Computed properties of ThIrCd (P-62m)

ThIrCd was modelled from ThIrGa (P-62m) by replacing Ga by Cd.

Method
The geometry is from r2SCAN (our DFT code, 500 eV cutoff) under symmetry constraints. Values from PBEsol (our DFT code) and the machine-learned potential MACE-MPA-0 follow a separate relaxation.

Computing times, on virtual CPUs of a shared Intel Xeon (Granite Rapids) server
Method | k-points | One run
r2SCAN (our DFT code) | 6×6×8 | 3.8 min on 1 CPU
r2SCAN (VASP) | 6×6×8 | not given
PBEsol (our DFT code) | 6×6×8 | 2.4 min on 1 CPU
LAK (VASP) | 6×6×8 | not given
MACE-MPA-0 | n/a | under 1 s on 1 CPU
One run is the wall time to compute the 9-atom cell from scratch, at fixed geometry with those k-points, plus any analysis of its bands, orbitals and charges, which differs between methods.

The density of states is a broadened average over interpolated bands, and can be 20% or more from the value at the Fermi level itself.

Structure
The crystal is hexagonal (P-62m). Its primitive cell in JSON:
{"lattice_angstrom": [[3.7859, -6.5573, 0.0], [3.7859, 6.5573, 0.0], [0.0, 0.0, 4.0536]], "species": ["Cd", "Cd", "Cd", "Ir", "Ir", "Ir", "Th", "Th", "Th"], "fractional": [[0.0, 0.7537, 0.0], [0.2463, 0.2463, 0.0], [0.7537, 0.0, 0.0], [0.3333, 0.6667, 0.0], [0.6667, 0.3333, 0.0], [0.0, 0.0, 0.5], [0.0, 0.4088, 0.5], [0.5912, 0.5912, 0.5], [0.4088, 0.0, 0.5]]}

Stability
At 0 K, PBEsol finds no imaginary vibration at the zone centre.

Properties
Property | r2SCAN | PBEsol | MACE-MPA-0
Formation energy (eV/atom) | −0.666 | −0.571 | −0.601
Volume per atom (Å³) | 22.36 | 21.70 | 22.56
Bulk modulus (GPa) | n/a | n/a | 115
Density of states at E_F (states/eV per atom) | 0.71 | 0.73 | n/a
Highest phonon at Γ (cm⁻¹) | n/a | 176 | 165

It has no band gap in r2SCAN.